Relaxed structures: Si4CGe3

A uniaxial stress strained Si4CGe3 along [100]. Positive strain is tensile. Indices refer to the conventional cell of the ordered crystal (Amm2). The atoms and the rest of the lattice relaxed, so that the only stress is the imposed one.

Si4CGe3 (Amm2), -3% uniaxial strain along [100], relaxed in PBEsol (GPAW):
{"group": "Amm2", "cell": {"a": 3.599, "b": 7.495, "c": 10.657}, "sites": [["C", "2a", 0, 0, 0.8731], ["Ge", "2a", 0, 0, 0.3683], ["Ge", "4e", 0.5, 0.2475, 0.1247], ["Si", "2b", 0.5, 0, 0.5029], ["Si", "2b", 0.5, 0, 0.9748], ["Si", "4d", 0, 0.218, 0.7658]]}

Si4CGe3 (Amm2), -1.5% uniaxial strain along [100], relaxed in PBEsol (GPAW):
{"group": "Amm2", "cell": {"a": 3.654, "b": 7.483, "c": 10.596}, "sites": [["C", "2a", 0, 0, 0.8731], ["Ge", "2a", 0, 0, 0.3691], ["Ge", "4e", 0.5, 0.248, 0.1254], ["Si", "2b", 0.5, 0, 0.5017], ["Si", "2b", 0.5, 0, 0.975], ["Si", "4d", 0, 0.2177, 0.7651]]}

Si4CGe3 (Amm2), +1.5% uniaxial strain along [100], relaxed in PBEsol (GPAW):
{"group": "Amm2", "cell": {"a": 3.766, "b": 7.466, "c": 10.455}, "sites": [["C", "2a", 0, 0, 0.8729], ["Ge", "2a", 0, 0, 0.3709], ["Ge", "4e", 0.5, 0.2479, 0.1271], ["Si", "2b", 0.5, 0, 0.4998], ["Si", "2b", 0.5, 0, 0.9745], ["Si", "4d", 0, 0.217, 0.7639]]}

Si4CGe3 (Amm2), +3% uniaxial strain along [100], relaxed in PBEsol (GPAW):
{"group": "Amm2", "cell": {"a": 3.821, "b": 7.464, "c": 10.375}, "sites": [["C", "2a", 0, 0, 0.8729], ["Ge", "2a", 0, 0, 0.3715], ["Ge", "4e", 0.5, 0.2478, 0.1278], ["Si", "2b", 0.5, 0, 0.499], ["Si", "2b", 0.5, 0, 0.9741], ["Si", "4d", 0, 0.2165, 0.7635]]}

Si4CGe3 (Amm2), +3% uniaxial strain along [100], other dimensions held, relaxed in PBEsol (GPAW):
{"group": "Amm2", "cell": {"a": 3.821, "b": 7.473, "c": 10.533}, "sites": [["C", "2a", 0, 0, 0.8719], ["Ge", "2a", 0, 0, 0.3722], ["Ge", "4e", 0.5, 0.2484, 0.1276], ["Si", "2b", 0.5, 0, 0.4993], ["Si", "2b", 0.5, 0, 0.9746], ["Si", "4d", 0, 0.2173, 0.7634]]}
